Relaxed structures: Mg2CdO3

Biaxial strain was applied to Mg2CdO3 in the (10-10) plane. Positive strain is tensile. Indices refer to the conventional cell of the ordered crystal (P-3m1). The atoms and the rest of the lattice relaxed, so that the only stress is the imposed one.

Mg2CdO3 (P-3m1), relaxed in r2SCAN (VASP):
{"group": "P-3m1", "cell": {"a": 3.078, "c": 7.711}, "sites": [["Cd", "1a", 0, 0, 0], ["Mg", "2d", "1/3", "2/3", 0.3446], ["O", "1b", 0, 0, 0.5], ["O", "2d", "1/3", "2/3", 0.8039]]}

Mg2CdO3 (P-3m1), relaxed in mBEEF (VASP):
{"group": "P-3m1", "cell": {"a": 3.084, "c": 7.718}, "sites": [["Cd", "1a", 0, 0, 0], ["Mg", "2d", "1/3", "2/3", 0.3447], ["O", "1b", 0, 0, 0.5], ["O", "2d", "1/3", "2/3", 0.8034]]}

Mg2CdO3 (P-3m1), relaxed in LDA (SIESTA):
{"group": "P-3m1", "cell": {"a": 3.063, "c": 7.628}, "sites": [["Cd", "1a", 0, 0, 0], ["Mg", "2d", "1/3", "2/3", 0.3431], ["O", "1b", 0, 0, 0.5], ["O", "2d", "1/3", "2/3", 0.8063]]}

Mg2CdO3 (P-3m1), -1.6% biaxial strain in the (10-10) plane, relaxed in r2SCAN (VASP):
{"group": "C2/m", "cell": {"a": 5.39, "b": 3.029, "c": 7.588, "beta": 90.12}, "sites": [["Cd", "2a", 0, 0, 0], ["Mg", "4i", 0.1643, 0.5, 0.6553], ["O", "2c", 0, 0, 0.5], ["O", "4i", 0.1691, 0.5, 0.1965]]}

Mg2CdO3 (P-3m1), -1.6% biaxial strain in the (10-10) plane, relaxed in PBEsol (VASP):
{"group": "C2/m", "cell": {"a": 5.401, "b": 3.034, "c": 7.582, "beta": 90.1}, "sites": [["Cd", "2a", 0, 0, 0], ["Mg", "4i", 0.1642, 0.5, 0.656], ["O", "2c", 0, 0, 0.5], ["O", "4i", 0.169, 0.5, 0.1957]]}

Mg2CdO3 (P-3m1), -1.6% biaxial strain in the (10-10) plane, relaxed in mBEEF (VASP):
{"group": "C2/m", "cell": {"a": 5.399, "b": 3.034, "c": 7.594, "beta": 90.2}, "sites": [["Cd", "2a", 0, 0, 0], ["Mg", "4i", 0.1642, 0.5, 0.6552], ["O", "2c", 0, 0, 0.5], ["O", "4i", 0.1691, 0.5, 0.1969]]}

Mg2CdO3 (P-3m1), -1.6% biaxial strain in the (10-10) plane, relaxed in LDA (SIESTA):
{"group": "C2/m", "cell": {"a": 5.363, "b": 3.014, "c": 7.507, "beta": 90.02}, "sites": [["Cd", "2a", 0, 0, 0], ["Mg", "4i", 0.1646, 0.5, 0.6567], ["O", "2c", 0, 0, 0.5], ["O", "4i", 0.1687, 0.5, 0.1942]]}

Mg2CdO3 (P-3m1), -0.8% biaxial strain in the (10-10) plane, relaxed in r2SCAN (VASP):
{"group": "C2/m", "cell": {"a": 5.36, "b": 3.053, "c": 7.649, "beta": 90.07}, "sites": [["Cd", "2a", 0, 0, 0], ["Mg", "4i", 0.1655, 0.5, 0.6553], ["O", "2c", 0, 0, 0.5], ["O", "4i", 0.1679, 0.5, 0.1963]]}

Mg2CdO3 (P-3m1), -0.8% biaxial strain in the (10-10) plane, relaxed in PBEsol (VASP):
{"group": "C2/m", "cell": {"a": 5.369, "b": 3.058, "c": 7.643, "beta": 90.06}, "sites": [["Cd", "2a", 0, 0, 0], ["Mg", "4i", 0.1655, 0.5, 0.6561], ["O", "2c", 0, 0, 0.5], ["O", "4i", 0.1677, 0.5, 0.1956]]}

Mg2CdO3 (P-3m1), -0.8% biaxial strain in the (10-10) plane, relaxed in mBEEF (VASP):
{"group": "C2/m", "cell": {"a": 5.369, "b": 3.059, "c": 7.656, "beta": 90.11}, "sites": [["Cd", "2a", 0, 0, 0], ["Mg", "4i", 0.1655, 0.5, 0.6552], ["O", "2c", 0, 0, 0.5], ["O", "4i", 0.1678, 0.5, 0.1968]]}

Mg2CdO3 (P-3m1), -0.8% biaxial strain in the (10-10) plane, relaxed in LDA (SIESTA):
{"group": "C2/m", "cell": {"a": 5.333, "b": 3.039, "c": 7.568, "beta": 90.01}, "sites": [["Cd", "2a", 0, 0, 0], ["Mg", "4i", 0.1656, 0.5, 0.6568], ["O", "2c", 0, 0, 0.5], ["O", "4i", 0.1677, 0.5, 0.194]]}

Mg2CdO3 (P-3m1), +0.8% biaxial strain in the (10-10) plane, relaxed in r2SCAN (VASP):
{"group": "C2/m", "cell": {"a": 5.304, "b": 3.103, "c": 7.773, "beta": 90.09}, "sites": [["Cd", "2a", 0, 0, 0], ["Mg", "4i", 0.1678, 0.5, 0.3445], ["O", "2c", 0, 0, 0.5], ["O", "4i", 0.1656, 0.5, 0.8041]]}

Mg2CdO3 (P-3m1), +0.8% biaxial strain in the (10-10) plane, relaxed in PBEsol (VASP):
{"group": "C2/m", "cell": {"a": 5.311, "b": 3.108, "c": 7.767, "beta": 90.09}, "sites": [["Cd", "2a", 0, 0, 0], ["Mg", "4i", 0.1677, 0.5, 0.3438], ["O", "2c", 0, 0, 0.5], ["O", "4i", 0.1658, 0.5, 0.8049]]}

Mg2CdO3 (P-3m1), +0.8% biaxial strain in the (10-10) plane, relaxed in mBEEF (VASP):
{"group": "C2/m", "cell": {"a": 5.314, "b": 3.108, "c": 7.78, "beta": 90.13}, "sites": [["Cd", "2a", 0, 0, 0], ["Mg", "4i", 0.1678, 0.5, 0.3447], ["O", "2c", 0, 0, 0.5], ["O", "4i", 0.1657, 0.5, 0.8036]]}

Mg2CdO3 (P-3m1), +0.8% biaxial strain in the (10-10) plane, relaxed in LDA (SIESTA):
{"group": "C2/m", "cell": {"a": 5.279, "b": 3.088, "c": 7.69, "beta": 90.03}, "sites": [["Cd", "2a", 0, 0, 0], ["Mg", "4i", 0.1677, 0.5, 0.343], ["O", "2c", 0, 0, 0.5], ["O", "4i", 0.1658, 0.5, 0.8066]]}

Mg2CdO3 (P-3m1), +1.6% biaxial strain in the (10-10) plane, relaxed in r2SCAN (VASP):
{"group": "C2/m", "cell": {"a": 5.278, "b": 3.127, "c": 7.834, "beta": 90.21}, "sites": [["Cd", "2a", 0, 0, 0], ["Mg", "4i", 0.1688, 0.5, 0.3444], ["O", "2c", 0, 0, 0.5], ["O", "4i", 0.1648, 0.5, 0.8044]]}

Mg2CdO3 (P-3m1), +1.6% biaxial strain in the (10-10) plane, relaxed in PBEsol (VASP):
{"group": "C2/m", "cell": {"a": 5.284, "b": 3.132, "c": 7.828, "beta": 90.2}, "sites": [["Cd", "2a", 0, 0, 0], ["Mg", "4i", 0.1688, 0.5, 0.3437], ["O", "2c", 0, 0, 0.5], ["O", "4i", 0.165, 0.5, 0.8051]]}

Mg2CdO3 (P-3m1), +1.6% biaxial strain in the (10-10) plane, relaxed in mBEEF (VASP):
{"group": "C2/m", "cell": {"a": 5.288, "b": 3.133, "c": 7.841, "beta": 90.31}, "sites": [["Cd", "2a", 0, 0, 0], ["Mg", "4i", 0.1688, 0.5, 0.3446], ["O", "2c", 0, 0, 0.5], ["O", "4i", 0.165, 0.5, 0.8038]]}

Mg2CdO3 (P-3m1), +1.6% biaxial strain in the (10-10) plane, relaxed in LDA (SIESTA):
{"group": "C2/m", "cell": {"a": 5.253, "b": 3.112, "c": 7.751, "beta": 90.08}, "sites": [["Cd", "2a", 0, 0, 0], ["Mg", "4i", 0.1685, 0.5, 0.3428], ["O", "2c", 0, 0, 0.5], ["O", "4i", 0.165, 0.5, 0.8069]]}

Mg2CdO3 (P-3m1), +1.6% biaxial strain in the (10-10) plane, other dimensions held, relaxed in r2SCAN (VASP):
{"group": "C2/m", "cell": {"a": 5.331, "b": 3.127, "c": 7.834, "beta": 90.0}, "sites": [["Cd", "2a", 0, 0, 0], ["Mg", "4i", 0.1682, 0.5, 0.3442], ["O", "2c", 0, 0, 0.5], ["O", "4i", 0.165, 0.5, 0.8047]]}

Mg2CdO3 (P-3m1), +1.6% biaxial strain in the (10-10) plane, other dimensions held, relaxed in PBEsol (VASP):
{"group": "C2/m", "cell": {"a": 5.34, "b": 3.132, "c": 7.828, "beta": 90.0}, "sites": [["Cd", "2a", 0, 0, 0], ["Mg", "4i", 0.1682, 0.5, 0.3435], ["O", "2c", 0, 0, 0.5], ["O", "4i", 0.1652, 0.5, 0.8054]]}

Mg2CdO3 (P-3m1), +1.6% biaxial strain in the (10-10) plane, other dimensions held, relaxed in mBEEF (VASP):
{"group": "C2/m", "cell": {"a": 5.341, "b": 3.133, "c": 7.841, "beta": 90.0}, "sites": [["Cd", "2a", 0, 0, 0], ["Mg", "4i", 0.1683, 0.5, 0.3444], ["O", "2c", 0, 0, 0.5], ["O", "4i", 0.1649, 0.5, 0.804]]}

Mg2CdO3 (P-3m1), +1.6% biaxial strain in the (10-10) plane, other dimensions held, relaxed in LDA (SIESTA):
{"group": "C2/m", "cell": {"a": 5.305, "b": 3.112, "c": 7.751, "beta": 90.0}, "sites": [["Cd", "2a", 0, 0, 0], ["Mg", "4i", 0.1679, 0.5, 0.3427], ["O", "2c", 0, 0, 0.5], ["O", "4i", 0.1654, 0.5, 0.8072]]}
